CaAg2GeS3Se (P21)

CaAg2GeS3Se was built from SrAg2GeS3Se (P1) by rearranging the S and Se atoms into a pattern of space group P21, then replacing Sr by Ca.

We optimised the atoms and lattice with plane-wave HSE06 in VASP, keeping the symmetry. For comparison we relaxed it with r2SCAN (VASP) and the machine-learned potential PET-OMat-S.

Computing times, on virtual CPUs of a shared Intel Xeon server
Method | k-points | One run
HSE06 (VASP) | 2×2×2 | 5.3 min on 16 CPUs
r2SCAN (VASP) | 4×4×3 | 4.1 min on 8 CPUs
B1WC (VASP) | 2×2×2 | 3.3 min on 16 CPUs
PET-OMat-S | n/a | under 1 s on 1 CPU
One run is the wall time to compute the 16-atom cell from scratch, at fixed geometry with those k-points, plus any analysis of its bands, orbitals and charges, which differs between methods. Semilocal runs correct the energies, forces and stresses of HSE06 (VASP) for a coarse k-mesh, and a single run's time leaves them out.

The cell's proportions changed by 29% as it relaxed. The formation energy's elemental references include the S8 molecule. The HSE06 k-mesh is coarse, which can put its gap about 0.1 eV off.

The crystal is monoclinic (P21). Its primitive cell in POSCAR format:
CaAg2GeS3Se
1.0
3.6416 -2.8462 4.8035
-4.5788 3.8312 5.7413
-4.3164 -5.5584 -0.0212
S Se Ge Ca Ag
6 2 2 2 4
Direct
0.2342 0.3399 0.1337
0.6767 0.8806 0.5501
0.2832 0.1498 0.6235
0.7342 0.1625 0.9506
0.1767 0.6218 0.5343
0.7832 0.3526 0.4608
0.8491 0.6369 0.0689
0.3491 0.8655 0.0155
0.5154 0.0139 0.7814
0.0154 0.4885 0.3029
0.0177 0.3869 0.7927
0.5177 0.1155 0.2916
0.973 0.9416 0.0058
0.5503 0.5876 0.5064
0.0503 0.9148 0.5779
0.473 0.5609 0.0785

Band gap (eV): HSE06 gives 2.35, r2SCAN gives 1.56
Formation energy (eV/atom): HSE06 gives −0.805, r2SCAN gives −0.828, PET-OMat-S gives −0.707
Volume per atom (Å³): HSE06 gives 24.28, r2SCAN gives 23.86, PET-OMat-S gives 24.61
Bulk modulus (GPa): PET-OMat-S gives 33
Harmonic-mean electron mass (m_e): r2SCAN gives 0.526

In HSE06 the gap is direct; the valence edge is mainly Se p, Ag d and S p.

At 0 K, PET-OMat-S finds no imaginary vibration in a supercell of 32 atoms.